Relaxed structures: NbCoCuIn

Films of NbCoCuIn with (110) faces were cut to different thicknesses. Each has the bulk's composition, and bare surfaces. The in-plane lattice was held at the bulk's, and all atoms relaxed.

NbCoCuIn (F-43m), relaxed in PBEsol:
{"group": "F-43m", "cell": {"a": 6.133}, "sites": [["Co", "4c", 0.25, 0.25, 0.25], ["Cu", "4d", 0.25, 0.25, 0.75], ["In", "4b", 0, 0, 0.5], ["Nb", "4a", 0, 0, 0]]}

NbCoCuIn (F-43m), relaxed in r2SCAN+rVV10:
{"group": "F-43m", "cell": {"a": 6.144}, "sites": [["Co", "4c", 0.25, 0.25, 0.25], ["Cu", "4d", 0.25, 0.25, 0.75], ["In", "4b", 0, 0, 0.5], ["Nb", "4a", 0, 0, 0]]}

The (110) surface of NbCoCuIn (F-43m), 4.3 Å film, relaxed in r2SCAN:
8
Lattice="6.1652 0 0 0 4.3595 0 0 0 15.1685" pbc="T T F"
Cu 1.812 0 6.117
In 6.128 2.18 6.13
Co 4.379 0 6.579
Nb 3.095 2.18 7.063
Nb 0.012 0 8.106
Co 1.296 2.18 8.59
In 3.045 0 9.038
Cu 4.895 2.18 9.052

The (110) surface of NbCoCuIn (F-43m), 4.3 Å film, relaxed in PBEsol:
8
Lattice="6.133 0 0 0 4.3367 0 0 0 15.1685" pbc="T T F"
Cu 1.805 0 6.137
In 6.087 2.168 6.138
Co 4.347 0 6.585
Nb 3.094 2.168 7.073
Nb 0.027 0 8.096
Co 1.28 2.168 8.583
In 3.02 0 9.031
Cu 4.872 2.168 9.031

The (110) surface of NbCoCuIn (F-43m), 4.3 Å film, relaxed in r2SCAN+rVV10:
8
Lattice="6.1444 0 0 0 4.3448 0 0 0 15.1685" pbc="T T F"
Cu 1.801 0 6.118
In 6.111 2.172 6.134
Co 4.367 0 6.57
Nb 3.083 2.172 7.056
Nb 0.01 0 8.112
Co 1.294 2.172 8.598
In 3.039 0 9.034
Cu 4.873 2.172 9.05

The (110) surface of NbCoCuIn (F-43m), 6.5 Å film, relaxed in r2SCAN:
12
Lattice="6.1652 0 0 0 4.3595 0 0 0 17.3369" pbc="T T F"
Cu 1.524 0 6.317
In 6.125 2.18 6.255
Co 4.643 0 6.75
Nb 3.046 2.18 6.72
Nb 0.018 0 8.668
In 2.995 0 8.668
Co 1.541 2.18 8.668
Cu 4.843 2.18 8.668
Co 4.643 0 10.587
Nb 3.046 2.18 10.617
Cu 1.524 0 11.02
In 6.125 2.18 11.082

The (110) surface of NbCoCuIn (F-43m), 6.5 Å film, relaxed in PBEsol:
12
Lattice="6.133 0 0 0 4.3367 0 0 0 17.3369" pbc="T T F"
Cu 1.517 0 6.322
In 6.1 2.168 6.266
Nb 3.033 2.168 6.733
Co 4.613 0 6.752
Nb 0.019 0 8.668
In 2.973 0 8.668
Co 1.523 2.168 8.668
Cu 4.823 2.168 8.668
Co 4.613 0 10.585
Nb 3.033 2.168 10.604
Cu 1.517 0 11.015
In 6.1 2.168 11.071

The (110) surface of NbCoCuIn (F-43m), 6.5 Å film, relaxed in r2SCAN+rVV10:
12
Lattice="6.1444 0 0 0 4.3448 0 0 0 17.3369" pbc="T T F"
Cu 1.517 0 6.327
In 6.104 2.172 6.261
Co 4.626 0 6.747
Nb 3.04 2.172 6.715
Nb 0.02 0 8.668
In 2.989 0 8.668
Co 1.532 2.172 8.668
Cu 4.823 2.172 8.668
Co 4.626 0 10.59
Nb 3.04 2.172 10.622
Cu 1.517 0 11.01
In 6.104 2.172 11.076

The (110) surface of NbCoCuIn (F-43m), 8.7 Å film, relaxed in r2SCAN:
16
Lattice="6.1652 0 0 0 4.3595 0 0 0 19.5054" pbc="T T F"
In 6.079 2.18 6.271
Cu 1.675 0 6.516
Nb 3.093 2.18 6.529
Co 4.569 0 6.77
Co 1.559 2.18 8.408
Cu 4.613 2.18 8.542
Nb 0.011 0 8.569
In 3.062 0 8.843
In 6.144 2.18 10.662
Nb 3.094 2.18 10.937
Cu 1.531 0 10.963
Co 4.642 0 11.098
Co 1.487 2.18 12.735
Nb 0.01 0 12.976
Cu 4.757 2.18 12.989
In 2.996 0 13.234

The (110) surface of NbCoCuIn (F-43m), 8.7 Å film, relaxed in PBEsol:
16
Lattice="6.133 0 0 0 4.3367 0 0 0 19.5054" pbc="T T F"
In 6.053 2.168 6.291
Cu 1.658 0 6.533
Nb 3.075 2.168 6.546
Co 4.543 0 6.784
Co 1.557 2.168 8.423
Cu 4.587 2.168 8.547
Nb 0.014 0 8.582
In 3.046 0 8.854
In 6.113 2.168 10.652
Nb 3.08 2.168 10.924
Cu 1.52 0 10.959
Co 4.624 0 11.083
Co 1.477 2.168 12.721
Nb 0.008 0 12.959
Cu 4.725 2.168 12.973
In 2.986 0 13.215

The (110) surface of NbCoCuIn (F-43m), 8.7 Å film, relaxed in r2SCAN+rVV10:
16
Lattice="6.1444 0 0 0 4.3448 0 0 0 19.5054" pbc="T T F"
In 6.064 2.172 6.281
Cu 1.661 0 6.529
Nb 3.085 2.172 6.532
Co 4.555 0 6.774
Co 1.554 2.172 8.421
Cu 4.597 2.172 8.546
Nb 0.01 0 8.581
In 3.052 0 8.842
In 6.124 2.172 10.663
Nb 3.082 2.172 10.925
Cu 1.525 0 10.959
Co 4.626 0 11.084
Co 1.482 2.172 12.732
Nb 0.013 0 12.973
Cu 4.733 2.172 12.977
In 2.992 0 13.224

The (110) surface of NbCoCuIn (F-43m), 10.8 Å film, relaxed in r2SCAN:
20
Lattice="6.1652 0 0 0 4.3595 0 0 0 21.6739" pbc="T T F"
In 6.09 2.18 6.291
Cu 1.637 0 6.46
Nb 3.091 2.18 6.593
Co 4.572 0 6.722
Co 1.549 2.18 8.531
Nb 6.163 0 8.575
Cu 4.697 2.18 8.632
In 3.047 0 8.758
Cu 1.44 0 10.837
Co 4.636 0 10.837
In 0.024 2.18 10.837
Nb 3.105 2.18 10.837
In 3.047 0 12.916
Cu 4.697 2.18 13.042
Nb 6.163 0 13.098
Co 1.549 2.18 13.142
Co 4.572 0 14.952
Nb 3.091 2.18 15.081
Cu 1.637 0 15.214
In 6.09 2.18 15.383

The (110) surface of NbCoCuIn (F-43m), 10.8 Å film, relaxed in PBEsol:
20
Lattice="6.133 0 0 0 4.3367 0 0 0 21.6739" pbc="T T F"
In 6.06 2.168 6.314
Cu 1.623 0 6.481
Nb 3.071 2.168 6.621
Co 4.544 0 6.739
Co 1.54 2.168 8.545
Nb 0 0 8.588
Cu 4.676 2.168 8.642
In 3.031 0 8.775
Cu 1.429 0 10.837
Co 4.625 0 10.837
In 0.028 2.168 10.837
Nb 3.093 2.168 10.837
In 3.031 0 12.899
Cu 4.676 2.168 13.032
Nb 0 0 13.086
Co 1.54 2.168 13.129
Co 4.544 0 14.935
Nb 3.071 2.168 15.053
Cu 1.623 0 15.193
In 6.06 2.168 15.36

The (110) surface of NbCoCuIn (F-43m), 10.8 Å film, relaxed in r2SCAN+rVV10:
20
Lattice="6.1444 0 0 0 4.3448 0 0 0 21.6739" pbc="T T F"
In 6.072 2.172 6.305
Cu 1.626 0 6.474
Nb 3.083 2.172 6.597
Co 4.557 0 6.729
Co 1.543 2.172 8.541
Nb 6.143 0 8.587
Cu 4.678 2.172 8.639
In 3.038 0 8.762
Cu 1.439 0 10.837
Co 4.623 0 10.837
In 0.024 2.172 10.837
Nb 3.094 2.172 10.837
In 3.038 0 12.912
Cu 4.678 2.172 13.035
Nb 6.143 0 13.087
Co 1.543 2.172 13.133
Co 4.557 0 14.945
Nb 3.083 2.172 15.076
Cu 1.626 0 15.2
In 6.072 2.172 15.369
